Relaxed structures: Pb4Cd3S5Te2

The amount of Cl in Pb4Cd3S5Te2 was varied, by putting it in place of one S atom (site 2 of 5) in cells of 28 and 14 atoms. In each cell the atoms and the lattice relaxed.

Pb4Cd3S5Te2 (Cm), relaxed in PBEsol:
{"group": "Cm", "cell": {"a": 18.081, "b": 4.149, "c": 10.101, "beta": 111.97}, "sites": [["Cd", "2a", 0.1384, 0, 0.4261], ["Cd", "2a", 0.1972, 0.5, 0.1261], ["Cd", "2a", 0.4447, 0, 0.301], ["Pb", "2a", 0.0043, 0, 0.009], ["Pb", "2a", 0.0726, 0.5, 0.7114], ["Pb", "2a", 0.2811, 0, 0.8405], ["Pb", "2a", 0.359, 0.5, 0.5811], ["S", "2a", 0.0063, 0, 0.4854], ["S", "2a", 0.0764, 0.5, 0.2302], ["S", "2a", 0.1466, 0, 0.9357], ["S", "2a", 0.2083, 0.5, 0.6231], ["S", "2a", 0.4335, 0, 0.7942], ["Te", "2a", 0.2757, 0, 0.3422], ["Te", "2a", 0.3556, 0.5, 0.0939]]}

Pb4Cd3S5Te2 (Cm), relaxed in r2SCAN+rVV10:
{"group": "Cm", "cell": {"a": 18.2, "b": 4.172, "c": 10.19, "beta": 112.03}, "sites": [["Cd", "2a", 0.1381, 0, 0.4251], ["Cd", "2a", 0.1981, 0.5, 0.1271], ["Cd", "2a", 0.4449, 0, 0.3009], ["Pb", "2a", 0.0045, 0, 0.0084], ["Pb", "2a", 0.0722, 0.5, 0.7109], ["Pb", "2a", 0.2809, 0, 0.8411], ["Pb", "2a", 0.358, 0.5, 0.5813], ["S", "2a", 0.0063, 0, 0.4857], ["S", "2a", 0.0764, 0.5, 0.23], ["S", "2a", 0.1465, 0, 0.9356], ["S", "2a", 0.2081, 0.5, 0.6234], ["S", "2a", 0.4336, 0, 0.7946], ["Te", "2a", 0.2764, 0, 0.3437], ["Te", "2a", 0.3561, 0.5, 0.0923]]}

Pb4Cd3S5Te2 (Cm), relaxed in HSE06:
{"group": "Cm", "cell": {"a": 18.41, "b": 4.205, "c": 10.215, "beta": 111.61}, "sites": [["Cd", "2a", 0.1344, 0, 0.4167], ["Cd", "2a", 0.1992, 0.5, 0.1257], ["Cd", "2a", 0.4498, 0, 0.2962], ["Pb", "2a", 0.0024, 0, 0.0032], ["Pb", "2a", 0.0719, 0.5, 0.7101], ["Pb", "2a", 0.28, 0, 0.8442], ["Pb", "2a", 0.3538, 0.5, 0.5807], ["S", "2a", 0.0112, 0, 0.4865], ["S", "2a", 0.0754, 0.5, 0.223], ["S", "2a", 0.1466, 0, 0.9358], ["S", "2a", 0.2136, 0.5, 0.6384], ["S", "2a", 0.4329, 0, 0.7906], ["Te", "2a", 0.27, 0, 0.3456], ["Te", "2a", 0.3587, 0.5, 0.1032]]}

Cl substituting for S (site 2 of 5) in Pb4Cd3S5Te2 (Cm), 10% Cl, relaxed in r2SCAN:
28
Lattice="0.0052 -8.3624 -0.0105 -9.1705 -2.0847 -0.0351 3.832 -4.194 -9.6391" pbc="T T T"
S 0.909 -12.536 -9.005
S 0.876 -8.376 -9.046
Pb -1.938 -12.555 -8.176
Pb -1.8 -8.378 -8.208
Cl -4.932 -8.341 -7.804
S -4.917 -12.569 -7.732
Pb 1.454 -10.478 -6.858
Pb 1.269 -6.254 -6.736
S -1.417 -10.507 -6.01
S -1.384 -6.27 -5.957
Pb -4.247 -10.5 -5.561
Pb -4.332 -6.225 -5.527
S 1.726 -8.362 -4.68
S 1.801 -4.193 -4.7
Cd -0.908 -8.448 -4.18
Cd -0.899 -4.131 -4.136
Te -3.809 -4.18 -3.361
Te -3.73 -8.368 -3.34
Cd -6.961 -8.381 -2.971
Cd -7.024 -4.167 -2.917
S -0.525 -6.234 -2.197
S -0.541 -2.12 -2.229
Cd -3.179 -6.298 -1.21
Cd -3.123 -2.048 -1.179
Te -6.198 -6.274 -0.885
Te -6.171 -2.097 -0.878
Pb -0.075 -8.234 -0.196
Pb -0.08 -4.27 -0.204

Cl substituting for S (site 2 of 5) in Pb4Cd3S5Te2 (Cm), 10% Cl, relaxed in PBEsol:
28
Lattice="0.0057 -8.2478 -0.0064 -9.0436 -2.0555 -0.0301 3.783 -4.1322 -9.5063" pbc="T T T"
S 0.904 -12.372 -8.873
S 0.877 -8.252 -8.904
Pb -1.792 -8.259 -8.052
Pb -1.913 -12.378 -8.03
Cl -4.862 -8.236 -7.699
S -4.841 -12.382 -7.622
Pb 1.414 -10.321 -6.754
Pb 1.263 -6.169 -6.679
S -1.398 -10.348 -5.907
S -1.372 -6.191 -5.856
Pb -4.255 -10.355 -5.479
Pb -4.308 -6.135 -5.459
S 1.744 -8.251 -4.623
S 1.791 -4.125 -4.629
Cd -0.894 -8.308 -4.112
Cd -0.895 -4.081 -4.089
Te -3.705 -8.248 -3.271
Te -3.76 -4.12 -3.281
Cd -6.824 -8.26 -2.932
Cd -6.903 -4.112 -2.877
S -0.512 -6.164 -2.211
S -0.534 -2.077 -2.213
Cd -3.114 -6.208 -1.182
Cd -3.071 -2.021 -1.157
Te -6.093 -6.187 -0.866
Te -6.071 -2.071 -0.864
Pb -0.067 -8.131 -0.205
Pb -0.072 -4.216 -0.208

Cl substituting for S (site 2 of 5) in Pb4Cd3S5Te2 (Cm), 10% Cl, relaxed in r2SCAN+rVV10:
28
Lattice="0.0053 -8.2992 -0.0074 -9.1114 -2.0688 -0.0314 3.8102 -4.1589 -9.5755" pbc="T T T"
S 0.872 -8.308 -8.972
S 0.906 -12.444 -8.938
Pb -1.927 -12.455 -8.1
Pb -1.8 -8.314 -8.126
Cl -4.907 -8.283 -7.766
S -4.883 -12.462 -7.684
Pb 1.434 -10.391 -6.804
Pb 1.273 -6.209 -6.711
S -1.401 -10.416 -5.95
S -1.368 -6.225 -5.899
Pb -4.256 -10.416 -5.524
Pb -4.321 -6.179 -5.5
S 1.753 -8.299 -4.655
S 1.81 -4.155 -4.666
Cd -0.895 -8.363 -4.137
Cd -0.892 -4.106 -4.108
Te -3.729 -8.3 -3.308
Te -3.793 -4.148 -3.327
Cd -6.882 -8.315 -2.95
Cd -6.96 -4.136 -2.899
S -0.517 -6.198 -2.213
S -0.535 -2.092 -2.226
Cd -3.155 -6.25 -1.197
Cd -3.107 -2.036 -1.176
Te -6.157 -6.226 -0.861
Te -6.132 -2.083 -0.86
Pb -0.077 -8.18 -0.203
Pb -0.08 -4.242 -0.205

Cl substituting for S (site 2 of 5) in Pb4Cd3S5Te2 (Cm), 10% Cl, relaxed in HSE06:
28
Lattice="-0.0006 -8.3647 -0.0138 -9.1707 -2.0916 -0.0513 3.8123 -4.1963 -9.6204" pbc="T T T"
S 0.892 -12.529 -8.985
S 0.856 -8.372 -9.034
Pb -1.971 -12.566 -8.19
Pb -1.817 -8.386 -8.236
Cl -4.938 -8.337 -7.781
S -4.933 -12.582 -7.715
Pb 1.44 -10.494 -6.846
Pb 1.244 -6.259 -6.729
S -1.438 -10.533 -6.024
S -1.4 -6.277 -5.978
Pb -4.249 -10.51 -5.554
Pb -4.334 -6.226 -5.517
S 1.691 -8.368 -4.669
S 1.782 -4.204 -4.694
Cd -0.933 -8.487 -4.218
Cd -0.918 -4.135 -4.142
Te -3.819 -4.183 -3.36
Te -3.721 -8.373 -3.337
Cd -6.995 -8.39 -2.988
Cd -7.052 -4.167 -2.924
S -0.543 -6.219 -2.163
S -0.56 -2.131 -2.211
Cd -3.178 -6.303 -1.202
Cd -3.116 -2.042 -1.168
Te -6.19 -6.277 -0.919
Te -6.154 -2.096 -0.904
Pb -0.072 -8.228 -0.192
Pb -0.073 -4.266 -0.202

Cl substituting for S (site 2 of 5) in Pb4Cd3S5Te2 (Cm), 20% Cl, relaxed in r2SCAN:
14
Lattice="0.0001 -4.0845 -0.0003 9.3745 2.0421 -0.1436 -4.1015 0.0008 9.9353" pbc="T T T"
S 6.101 -2.042 0.796
Cl 0.188 -2.042 1.618
Pb 3.411 -2.042 1.55
Pb 6.79 0.001 2.847
S 4.14 0 3.768
Pb 0.978 0 4.41
S -1.816 0 5.088
Cd 4.518 -2.044 5.501
Te 1.603 -2.042 6.618
Cd -1.62 -2.042 6.838
S 5.17 0.001 7.206
Cd 1.698 0.001 8.896
Te -1.287 0.001 9.134
Pb 4.988 -2.041 9.238

Cl substituting for S (site 2 of 5) in Pb4Cd3S5Te2 (Cm), 20% Cl, relaxed in PBEsol:
14
Lattice="0 -4.1073 0.0001 9.0732 2.0537 0.0152 -3.8058 -0.0002 9.6377" pbc="T T T"
S 6.136 -2.054 0.736
Pb 3.444 -2.054 1.514
Cl 0.363 -2.054 1.775
Pb 6.587 0 2.888
S 3.922 0 3.731
Pb 0.972 0 4.223
S -1.955 0 4.97
Cd 4.392 -2.053 5.461
Te 1.549 -2.054 6.376
Cd -1.602 -2.054 6.711
S 4.812 0 7.344
Cd 2.108 0 8.548
Te -0.887 0 8.827
Pb 5.129 -2.054 9.285

Cl substituting for S (site 2 of 5) in Pb4Cd3S5Te2 (Cm), 20% Cl, relaxed in r2SCAN+rVV10:
14
Lattice="0 -4.0673 0 9.2347 2.0336 -0.1267 -4.0232 0.0001 9.8743" pbc="T T T"
S 6.029 -2.034 0.793
Cl 0.181 -2.034 1.624
Pb 3.342 -2.034 1.56
Pb 6.704 0 2.85
S 4.036 0 3.753
Pb 1.017 0 4.353
S -1.84 0 5.052
Cd 4.533 -2.034 5.469
Te 1.582 -2.033 6.578
Cd -1.547 -2.034 6.813
S 5.092 0 7.188
Cd 1.705 0 8.846
Te -1.253 0 9.089
Pb 4.889 -2.034 9.2

Cl substituting for S (site 2 of 5) in Pb4Cd3S5Te2 (Cm), 20% Cl, relaxed in HSE06:
14
Lattice="-0.0003 -4.0564 0.0001 9.6667 2.0288 -0.1472 -4.234 -0.0006 9.8623" pbc="T T T"
S 6.231 -2.028 0.805
Cl 0.194 -2.028 1.604
Pb 3.549 -2.028 1.556
Pb 6.985 0.002 2.828
S 4.361 0 3.718
Pb 1.011 -0.001 4.378
S -1.667 -0.001 5.036
Cd 4.417 -2.027 5.506
Te 1.695 -2.029 6.589
Cd -1.785 -2.028 6.748
S 5.338 0 7.116
Cd 1.674 0 8.847
Te -1.332 0 9.039
Pb 5.239 -2.027 9.169
